Relaxed structures: In3AlP2As2

Biaxial strain was applied to In3AlP2As2 in the (001) plane. Positive strain is tensile. Indices refer to the conventional cell of the ordered crystal (Cm). The atoms and the rest of the lattice relaxed, so that the only stress is the imposed one.

In3AlP2As2 (Cm), relaxed in PBEsol (VASP):
{"group": "Cm", "cell": {"a": 13.745, "b": 4.163, "c": 7.197, "beta": 99.93}, "sites": [["Al", "2a", 0.253, 0, 0.7577], ["As", "2a", 0.1949, 0.5, 0.5817], ["As", "2a", 0.439, 0.5, 0.3106], ["In", "2a", 0.0001, 0, 0.9878], ["In", "2a", 0.0004, 0.5, 0.5122], ["In", "2a", 0.2459, 0.5, 0.242], ["P", "2a", 0.1883, 0, 0.0451], ["P", "2a", 0.4283, 0, 0.813]]}

In3AlP2As2 (Cm), -2% biaxial strain in the (001) plane, relaxed in PBEsol (VASP):
{"group": "Cm", "cell": {"a": 13.47, "b": 4.08, "c": 7.306, "beta": 98.85}, "sites": [["Al", "2a", 0.2522, 0, 0.7577], ["As", "2a", 0.1955, 0.5, 0.5802], ["As", "2a", 0.4399, 0.5, 0.3098], ["In", "2a", 0.2453, 0.5, 0.2429], ["In", "2a", 0.4996, 0, 0.5132], ["In", "2a", 0.4997, 0.5, 0.989], ["P", "2a", 0.1892, 0, 0.0448], ["P", "2a", 0.4286, 0, 0.8125]]}

In3AlP2As2 (Cm), -1% biaxial strain in the (001) plane, relaxed in PBEsol (VASP):
{"group": "Cm", "cell": {"a": 13.607, "b": 4.122, "c": 7.251, "beta": 99.38}, "sites": [["Al", "2a", 0.2526, 0, 0.7578], ["As", "2a", 0.1951, 0.5, 0.5811], ["As", "2a", 0.4394, 0.5, 0.3101], ["In", "2a", 0.0001, 0.5, 0.5125], ["In", "2a", 0.2456, 0.5, 0.2426], ["In", "2a", 0.4999, 0.5, 0.9882], ["P", "2a", 0.1888, 0, 0.0451], ["P", "2a", 0.4285, 0, 0.8127]]}

In3AlP2As2 (Cm), +1% biaxial strain in the (001) plane, relaxed in PBEsol (VASP):
{"group": "Cm", "cell": {"a": 13.882, "b": 4.205, "c": 7.145, "beta": 100.52}, "sites": [["Al", "2a", 0.2466, 0.5, 0.2424], ["As", "2a", 0.0613, 0, 0.6889], ["As", "2a", 0.3054, 0, 0.4177], ["In", "2a", 0.2538, 0, 0.7585], ["In", "2a", 0.4992, 0, 0.4882], ["In", "2a", 0.4997, 0.5, 0.0126], ["P", "2a", 0.0719, 0.5, 0.1867], ["P", "2a", 0.312, 0.5, 0.955]]}

In3AlP2As2 (Cm), +2% biaxial strain in the (001) plane, relaxed in PBEsol (VASP):
{"group": "Cm", "cell": {"a": 14.02, "b": 4.247, "c": 7.094, "beta": 101.12}, "sites": [["Al", "2a", 0.2463, 0.5, 0.2425], ["As", "2a", 0.0616, 0, 0.6885], ["As", "2a", 0.3056, 0, 0.4171], ["In", "2a", 0.2536, 0, 0.7589], ["In", "2a", 0.4989, 0, 0.4885], ["In", "2a", 0.4996, 0.5, 0.013], ["P", "2a", 0.072, 0.5, 0.1865], ["P", "2a", 0.3124, 0.5, 0.955]]}

In3AlP2As2 (Cm), +2% biaxial strain in the (001) plane, other dimensions held, relaxed in PBEsol (VASP):
{"group": "Cm", "cell": {"a": 14.02, "b": 4.247, "c": 7.201, "beta": 100.13}, "sites": [["Al", "2a", 0.2464, 0.5, 0.2423], ["As", "2a", 0.0614, 0, 0.6885], ["As", "2a", 0.3056, 0, 0.4176], ["In", "2a", 0.2536, 0, 0.7588], ["In", "2a", 0.4992, 0, 0.4888], ["In", "2a", 0.4998, 0.5, 0.0127], ["P", "2a", 0.0718, 0.5, 0.1866], ["P", "2a", 0.3122, 0.5, 0.9547]]}
